Triclinic Ta4Hf3NbC4 from first principles

This crystal was modelled from TaNbC (C2/m) by replacing 75% of the Nb by Hf in an ordered pattern.

The geometry is from PBEsol (420 eV cutoff). Values from the hybrid HSE06 and the machine-learned potential SevenNet-l3i5 follow a separate relaxation.

Computing times, on virtual CPUs of a shared AMD EPYC server
Method | k-points | One run
PBEsol | 7×7×6 | 3.4 min on 1 CPU
r2SCAN | 7×7×6 | 1.8 min on 2 CPUs
HSE06 | 7×7×6 | 2.4 min on 12 CPUs
SevenNet-l3i5 | n/a | under 1 s on 1 CPU
One run is the wall time to compute the 12-atom cell from scratch, at fixed geometry with those k-points, plus any analysis of its bands, orbitals and charges, which differs between methods.

The formation energy's elemental references include diamond-cubic C. HSE06 tends to make a metal's bands too wide and its moments too large, so a GGA is often nearer to measurement. The density of states is a broadened average over interpolated bands, and can be 20% or more from the value at the Fermi level itself.

The crystal is triclinic (P1). Its primitive cell in POSCAR format:
Ta4Hf3NbC4
1.0
-3.0682 1.4454 -4.9091
-5.7006 -1.7324 -0.0694
0.1856 6.2557 0.035
C Hf Nb Ta
4 3 1 4
Direct
0.7425 0.7577 0.006
0.7425 0.7567 0.5006
0.2608 0.2418 0.4955
0.2569 0.2476 0.9984
0.9609 0.2854 0.8196
0.9605 0.2796 0.3188
0.0415 0.7164 0.6801
0.0339 0.7121 0.1831
0.5294 0.2158 0.1818
0.529 0.2165 0.6829
0.4687 0.7846 0.3164
0.4735 0.7858 0.8168

Property | Method and value
Formation energy (eV/atom) | PBEsol gives −0.642, HSE06 gives −0.728, SevenNet-l3i5 gives −0.646
Volume per atom (Å³) | PBEsol gives 14.38, HSE06 gives 14.61, SevenNet-l3i5 gives 14.92
Bulk modulus (GPa) | PBEsol gives 216, SevenNet-l3i5 gives 203
Density of states within 0.4 eV of E_F (states/eV per atom) | PBEsol gives 0.51, HSE06 gives 0.35
Shear modulus (GPa) | PBEsol gives 109, SevenNet-l3i5 gives 82

It has no band gap in PBEsol, and the states at the Fermi level are mainly Ta d and Hf d. It has none in HSE06 either.

At 0 K, PBEsol finds no imaginary vibration at the zone centre.